Relaxed structures: CsMnAs

In CsMnAs, one Mn atom in 8 was replaced by Li, Al or Sb. All runs used one cell of 24 atoms, in which the atoms and the lattice relaxed.

CsMnAs (P4/nmm), spin-polarized, relaxed in PBEsol (VASP) (doubtful: the cell's symmetry or starting geometry may have kept it from a lower structure):
{"group": "P4/nmm", "origin": 2, "cell": {"a": 4.091, "c": 12.435}, "sites": [["As", "2c", 0.25, 0.25, 0.8887], ["Cs", "2c", 0.25, 0.25, 0.2692], ["Mn", "2a", 0.25, 0.75, 0]]}

Li substituting for Mn in CsMnAs (P4/nmm), 1 in 8, spin-polarized, relaxed in PBEsol (VASP) (doubtful: the cell's symmetry or starting geometry may have kept it from a lower structure):
{"group": "I-4m2", "cell": {"a": 8.351, "c": 24.059}, "sites": [["As", "8i", 0, 0.2467, 0.5571], ["As", "8i", 0, 0.26, 0.053], ["Cs", "8i", 0, 0.244, 0.867], ["Cs", "8i", 0, 0.2517, 0.3636], ["Li", "2a", 0, 0, 0], ["Mn", "2b", 0, 0, 0.5], ["Mn", "4f", 0, 0.5, 0.5032], ["Mn", "8g", 0.2455, 0.2455, 0.5]]}

Li substituting for Mn in CsMnAs (P4/nmm), 1 in 8, spin-polarized, relaxed in r2SCAN (our DFT code) (doubtful: the cell's symmetry or starting geometry may have kept it from a lower structure):
{"group": "I-4m2", "cell": {"a": 8.792, "c": 24.092}, "sites": [["As", "8i", 0, 0.2479, 0.5575], ["As", "8i", 0, 0.2553, 0.055], ["Cs", "8i", 0, 0.2451, 0.8697], ["Cs", "8i", 0, 0.2514, 0.3666], ["Li", "2a", 0, 0, 0], ["Mn", "2b", 0, 0, 0.5], ["Mn", "4f", 0, 0.5, 0.5012], ["Mn", "8g", 0.2491, 0.2491, 0.5]]}

Al substituting for Mn in CsMnAs (P4/nmm), 1 in 8, spin-polarized, relaxed in PBEsol (VASP) (doubtful):
{"group": "I-4m2", "cell": {"a": 8.256, "c": 24.989}, "sites": [["Al", "2a", 0, 0, 0], ["As", "8i", 0, 0.2499, 0.5563], ["As", "8i", 0, 0.2544, 0.0556], ["Cs", "8i", 0, 0.2489, 0.3658], ["Cs", "8i", 0, 0.2504, 0.8658], ["Mn", "2b", 0, 0, 0.5], ["Mn", "4f", 0, 0.5, 0.5011], ["Mn", "8g", 0.2443, 0.2443, 0.5]]}

Al substituting for Mn in CsMnAs (P4/nmm), 1 in 8, spin-polarized, relaxed in r2SCAN (our DFT code) (doubtful: the cell's symmetry or starting geometry may have kept it from a lower structure):
{"group": "I-4m2", "cell": {"a": 8.653, "c": 25.746}, "sites": [["Al", "2a", 0, 0, 0], ["As", "8i", 0, 0.2452, 0.0538], ["As", "8i", 0, 0.2493, 0.5558], ["Cs", "8i", 0, 0.2516, 0.8702], ["Cs", "8i", 0, 0.2516, 0.3717], ["Mn", "2b", 0, 0, 0.5], ["Mn", "4f", 0, 0.5, 0.5017], ["Mn", "8g", 0.2448, 0.2448, 0.5]]}

Sb substituting for Mn in CsMnAs (P4/nmm), 1 in 8, spin-polarized, relaxed in PBEsol (VASP) (doubtful):
{"group": "I-4m2", "cell": {"a": 8.335, "c": 24.723}, "sites": [["As", "8i", 0, 0.249, 0.5574], ["As", "8i", 0, 0.2848, 0.0582], ["Cs", "8i", 0, 0.2391, 0.3602], ["Cs", "8i", 0, 0.2451, 0.8664], ["Mn", "2b", 0, 0, 0.5], ["Mn", "4f", 0, 0.5, 0.5046], ["Mn", "8g", 0.2425, 0.2425, 0.5], ["Sb", "2a", 0, 0, 0]]}

Sb substituting for Mn in CsMnAs (P4/nmm), 1 in 8, spin-polarized, relaxed in r2SCAN (our DFT code) (doubtful: the cell's symmetry or starting geometry may have kept it from a lower structure):
{"group": "I-4m2", "cell": {"a": 8.747, "c": 25.577}, "sites": [["As", "8i", 0, 0.2483, 0.5566], ["As", "8i", 0, 0.2705, 0.0565], ["Cs", "8i", 0, 0.2427, 0.3662], ["Cs", "8i", 0, 0.2502, 0.8689], ["Mn", "2b", 0, 0, 0.5], ["Mn", "4f", 0, 0.5, 0.504], ["Mn", "8g", 0.2409, 0.2409, 0.5], ["Sb", "2a", 0, 0, 0]]}
